Relaxed structures: Ti

Hydrostatic pressure was applied to Ti. The atoms and the lattice relaxed at each pressure.

Ti (P63/mmc), relaxed in optB88-vdW (VASP):
{"group": "P6_3/mmc", "cell": {"a": 2.919, "c": 4.614}, "sites": [["Ti", "2c", "1/3", "2/3", 0.25]]}

Ti (P63/mmc), at 1.5 GPa, relaxed in PBEsol (our DFT code):
{"group": "P6_3/mmc", "cell": {"a": 2.89, "c": 4.568}, "sites": [["Ti", "2c", "1/3", "2/3", 0.25]]}

Ti (P63/mmc), at 1.5 GPa, relaxed in optB88-vdW (VASP):
{"group": "P6_3/mmc", "cell": {"a": 2.906, "c": 4.595}, "sites": [["Ti", "2c", "1/3", "2/3", 0.25]]}

Ti (P63/mmc), at 1.5 GPa, relaxed in r2SCAN (our DFT code):
{"group": "P6_3/mmc", "cell": {"a": 2.922, "c": 4.621}, "sites": [["Ti", "2c", "1/3", "2/3", 0.25]]}

Ti (P63/mmc), at 1.5 GPa, relaxed in AM05 (SIESTA):
{"group": "P6_3/mmc", "cell": {"a": 2.897, "c": 4.583}, "sites": [["Ti", "2c", "1/3", "2/3", 0.25]]}

Ti (P63/mmc), at 3 GPa, relaxed in optB88-vdW (VASP):
{"group": "P6_3/mmc", "cell": {"a": 2.893, "c": 4.578}, "sites": [["Ti", "2c", "1/3", "2/3", 0.25]]}

Ti (P63/mmc), at 3 GPa, relaxed in AM05 (SIESTA):
{"group": "P6_3/mmc", "cell": {"a": 2.885, "c": 4.566}, "sites": [["Ti", "2c", "1/3", "2/3", 0.25]]}

Ti (P63/mmc), at 4.5 GPa, relaxed in PBEsol (our DFT code):
{"group": "P6_3/mmc", "cell": {"a": 2.867, "c": 4.535}, "sites": [["Ti", "2c", "1/3", "2/3", 0.25]]}

Ti (P63/mmc), at 4.5 GPa, relaxed in optB88-vdW (VASP):
{"group": "P6_3/mmc", "cell": {"a": 2.882, "c": 4.562}, "sites": [["Ti", "2c", "1/3", "2/3", 0.25]]}

Ti (P63/mmc), at 4.5 GPa, relaxed in r2SCAN (our DFT code):
{"group": "P6_3/mmc", "cell": {"a": 2.9, "c": 4.583}, "sites": [["Ti", "2c", "1/3", "2/3", 0.25]]}

Ti (P63/mmc), at 4.5 GPa, relaxed in AM05 (SIESTA):
{"group": "P6_3/mmc", "cell": {"a": 2.875, "c": 4.549}, "sites": [["Ti", "2c", "1/3", "2/3", 0.25]]}
